Relaxed structures: IrGeP

Superlattices of IrGeP and IrSiP were built with (001) interfaces. Each has n planes of Ge and then n of Si, and n was varied. Indices refer to the conventional cell of the ordered crystal (Pmn21). Each stands free: its atoms and lattice relaxed, so the two kinds of layer share one in-plane lattice. The two pure crystals are given unstrained, in the same structure.

IrGeP (Pmn21), relaxed in PBEsol (VASP):
{"group": "Pmn2_1", "cell": {"a": 2.876, "b": 5.388, "c": 6.083}, "sites": [["Ge", "2a", 0, 0.4097, 0.3718], ["Ir", "2a", 0, 0.2263, 0.9999], ["P", "2a", 0, 0.0831, 0.6345]]}

IrGeP (Pmn21), relaxed in WC (GPAW):
{"group": "Pmn2_1", "cell": {"a": 2.884, "b": 5.397, "c": 6.091}, "sites": [["Ge", "2a", 0, 0.41, 0.3716], ["Ir", "2a", 0, 0.2263, 0], ["P", "2a", 0, 0.0828, 0.6346]]}

IrGeP (Pmn21), relaxed in mBEEF (VASP):
{"group": "Pmn2_1", "cell": {"a": 2.854, "b": 5.343, "c": 6.069}, "sites": [["Ge", "2a", 0, 0.4045, 0.3711], ["Ir", "2a", 0, 0.2275, 0.0004], ["P", "2a", 0, 0.0815, 0.6347]]}

IrGeP (Pmn21), relaxed in r2SCAN0 (VASP):
{"group": "Pmn2_1", "cell": {"a": 2.874, "b": 5.361, "c": 6.072}, "sites": [["Ge", "2a", 0, 0.4095, 0.373], ["Ir", "2a", 0, 0.2275, 0.001], ["P", "2a", 0, 0.0818, 0.6322]]}

IrGeP (Pmn21), relaxed in BLYP (SIESTA):
{"group": "Pmn2_1", "cell": {"a": 3.013, "b": 5.527, "c": 6.261}, "sites": [["Ge", "2a", 0, 0.4095, 0.3718], ["Ir", "2a", 0, 0.2233, 0.0007], ["P", "2a", 0, 0.0802, 0.6337]]}

Ir2SiGeP2 (Pm), 1 + 1 superlattice, relaxed in PBEsol (VASP):
{"group": "Pm", "cell": {"a": 5.337, "b": 2.857, "c": 6.04, "beta": 90.75}, "sites": [["Ge", "1b", 0.4103, 0.5, 0.129], ["Ir", "1a", 0.7694, 0, 0.992], ["Ir", "1b", 0.2367, 0.5, 0.5041], ["P", "1a", 0.911, 0, 0.3704], ["P", "1b", 0.0831, 0.5, 0.8651], ["Si", "1a", 0.5895, 0, 0.627]]}

Ir2SiGeP2 (Pm), 1 + 1 superlattice, relaxed in WC (GPAW):
{"group": "Pm", "cell": {"a": 5.345, "b": 2.864, "c": 6.049, "beta": 90.73}, "sites": [["Ge", "1b", 0.4106, 0.5, 0.1293], ["Ir", "1a", 0.7693, 0, 0.9918], ["Ir", "1b", 0.2367, 0.5, 0.5039], ["P", "1a", 0.9111, 0, 0.3705], ["P", "1b", 0.0828, 0.5, 0.8651], ["Si", "1a", 0.5895, 0, 0.627]]}

Ir2SiGeP2 (Pm), 1 + 1 superlattice, relaxed in r2SCAN0 (VASP):
{"group": "Pm", "cell": {"a": 5.308, "b": 2.854, "c": 6.029, "beta": 90.64}, "sites": [["Ge", "1b", 0.4099, 0.5, 0.1277], ["Ir", "1a", 0.7681, 0, 0.9912], ["Ir", "1b", 0.2374, 0.5, 0.5031], ["P", "1a", 0.9131, 0, 0.3724], ["P", "1b", 0.0818, 0.5, 0.8672], ["Si", "1a", 0.5897, 0, 0.626]]}

Ir2SiGeP2 (Pm), 1 + 1 superlattice, relaxed in BLYP (SIESTA):
{"group": "Pm", "cell": {"a": 5.453, "b": 2.988, "c": 6.217, "beta": 90.8}, "sites": [["Ge", "1b", 0.4096, 0.5, 0.1291], ["Ir", "1a", 0.7698, 0, 0.9885], ["Ir", "1b", 0.2376, 0.5, 0.5048], ["P", "1a", 0.9126, 0, 0.3724], ["P", "1b", 0.0804, 0.5, 0.8659], ["Si", "1a", 0.5899, 0, 0.627]]}

Ir2SiGeP2 (Pm), 2 + 2 superlattice, relaxed in r2SCAN (VASP):
{"group": "Pm", "cell": {"a": 5.337, "b": 2.886, "c": 12.125, "beta": 90.03}, "sites": [["Ge", "1a", 0.5886, 0, 0.3146], ["Ge", "1b", 0.4052, 0.5, 0.0631], ["Ir", "1a", 0.7652, 0, 0.5029], ["Ir", "1a", 0.7661, 0, 0.9944], ["Ir", "1b", 0.2248, 0.5, 0.2508], ["Ir", "1b", 0.2435, 0.5, 0.7469], ["P", "1a", 0.9138, 0, 0.1831], ["P", "1a", 0.9167, 0, 0.6864], ["P", "1b", 0.0816, 0.5, 0.9316], ["P", "1b", 0.0879, 0.5, 0.4378], ["Si", "1a", 0.5909, 0, 0.8121], ["Si", "1b", 0.4157, 0.5, 0.5639]]}

Ir2SiGeP2 (Pm), 2 + 2 superlattice, relaxed in PBEsol (VASP):
{"group": "Pm", "cell": {"a": 5.337, "b": 2.857, "c": 12.076, "beta": 90.03}, "sites": [["Ge", "1a", 0.5887, 0, 0.315], ["Ge", "1b", 0.405, 0.5, 0.0637], ["Ir", "1a", 0.766, 0, 0.5031], ["Ir", "1a", 0.7668, 0, 0.9948], ["Ir", "1b", 0.2239, 0.5, 0.2511], ["Ir", "1b", 0.2429, 0.5, 0.7472], ["P", "1a", 0.9123, 0, 0.1821], ["P", "1a", 0.9155, 0, 0.6857], ["P", "1b", 0.083, 0.5, 0.9307], ["P", "1b", 0.0892, 0.5, 0.4371], ["Si", "1a", 0.5907, 0, 0.8127], ["Si", "1b", 0.416, 0.5, 0.5644]]}

Ir2SiGeP2 (Pm), 2 + 2 superlattice, relaxed in WC (GPAW):
{"group": "Pm", "cell": {"a": 5.345, "b": 2.864, "c": 12.096, "beta": 90.02}, "sites": [["Ge", "1a", 0.5884, 0, 0.3152], ["Ge", "1b", 0.4055, 0.5, 0.0639], ["Ir", "1a", 0.7659, 0, 0.5031], ["Ir", "1a", 0.7668, 0, 0.9947], ["Ir", "1b", 0.2241, 0.5, 0.251], ["Ir", "1b", 0.2428, 0.5, 0.7471], ["P", "1a", 0.9127, 0, 0.1821], ["P", "1a", 0.9154, 0, 0.6858], ["P", "1b", 0.0829, 0.5, 0.9307], ["P", "1b", 0.089, 0.5, 0.4371], ["Si", "1a", 0.5907, 0, 0.8127], ["Si", "1b", 0.4157, 0.5, 0.5643]]}

IrSiP (Pmn21), relaxed in PBEsol (VASP):
{"group": "Pmn2_1", "cell": {"a": 2.837, "b": 5.293, "c": 5.99}, "sites": [["Ir", "2a", 0, 0.2404, 0.0039], ["P", "2a", 0, 0.089, 0.6298], ["Si", "2a", 0, 0.4115, 0.3725]]}

IrSiP (Pmn21), relaxed in WC (GPAW):
{"group": "Pmn2_1", "cell": {"a": 2.845, "b": 5.299, "c": 6.001}, "sites": [["Ir", "2a", 0, 0.2404, 0.0041], ["P", "2a", 0, 0.0889, 0.6297], ["Si", "2a", 0, 0.4113, 0.3724]]}

IrSiP (Pmn21), relaxed in mBEEF (VASP):
{"group": "Pmn2_1", "cell": {"a": 2.825, "b": 5.254, "c": 5.968}, "sites": [["Ir", "2a", 0, 0.2395, 0.0036], ["P", "2a", 0, 0.0883, 0.6291], ["Si", "2a", 0, 0.4107, 0.3735]]}

IrSiP (Pmn21), relaxed in r2SCAN0 (VASP):
{"group": "Pmn2_1", "cell": {"a": 2.836, "b": 5.259, "c": 5.982}, "sites": [["Ir", "2a", 0, 0.241, 0.0045], ["P", "2a", 0, 0.087, 0.6281], ["Si", "2a", 0, 0.411, 0.3736]]}
